Crystal record: ZnCdHgO3 (P1)

ZnCdHgO3 was derived from MgCd2O3 (Cc) by replacing Mg by Zn, then replacing 50% of the Cd by Hg in an ordered pattern.

PBEsol: plane-wave DFT (our DFT code), gave the structure
HSE06: hybrid DFT (our DFT code), relaxed for itself
MACE-MPA-0+D3(BJ): machine-learned potential, relaxed for itself
r2SCAN: meta-GGA DFT (our DFT code), relaxed for itself

Computing times, on virtual CPUs of a shared Intel Xeon server
Method | k-points | One run
PBEsol (our DFT code) | 5×5×5 | 3.1 min on 1 CPU
r2SCAN (our DFT code) | 5×5×5 | 2.9 min on 1 CPU
TM (VASP) | 5×5×5 | not given
ωB97X (VASP) | 3×3×3 | not given
HSE06 (our DFT code) | 3×3×3 | 3.6 min on 1 CPU
HSE06 (VASP) | 3×3×3 | not given
MACE-MPA-0+D3(BJ) | n/a | under 1 s on 1 CPU
One run is the wall time to compute the 12-atom cell from scratch, at fixed geometry with those k-points, plus any analysis of its bands, orbitals and charges, which differs between methods. Semilocal runs correct the energies, forces and stresses of HSE06 (our DFT code) for a coarse k-mesh, and a single run's time leaves them out.

Spin-orbit coupling is left out of the properties listed below, though the crystal holds Hg. The HSE06 k-mesh is coarse, which can put its gap about 0.1 eV off.

Property | PBEsol | HSE06 | MACE-MPA-0+D3(BJ) | r2SCAN
Band gap (eV) | 0.00 | 0.55 | n/a | 0.00
Formation energy (eV/atom) | −0.889 | −0.872 | −1.011 | −0.998
Volume per atom (Å³) | 14.84 | 15.04 | 15.38 | 14.97
Bulk modulus (GPa) | 111 | n/a | 104 | 113
Harmonic-mean electron mass (m_e) | n/a | 0.106 | n/a | n/a
Harmonic-mean hole mass (m_e) | n/a | 0.36 | n/a | n/a

It has no band gap in PBEsol.

At 0 K, PBEsol finds no imaginary vibration at the zone centre.

The crystal is triclinic (P1). Its primitive cell in extended XYZ format, in Å:
12
Lattice="2.9887 -5.2941 0.022 2.9981 5.2994 0.0208 -1.8604 -0.0023 5.6038" pbc="T T T"
O -0.064 0.726 1.964
O -0.889 -0.667 4.773
O 1.991 -2.813 5.02
O 2.999 2.866 2.24
O 3.187 -0.958 2.219
O 2.267 0.842 5.031
Zn 1.124 -4.46 5.62
Zn 2.05 4.474 2.82
Cd 2.075 -2.729 2.837
Cd 2.982 -0.904 0.033
Hg 1.176 2.726 5.559
Hg 2.042 0.911 2.753

Zn has 4 O at 1.95 to 1.98 Å; Cd has 4 O at 2.18 to 2.20 Å; Hg has 4 O at 2.24 to 2.29 Å.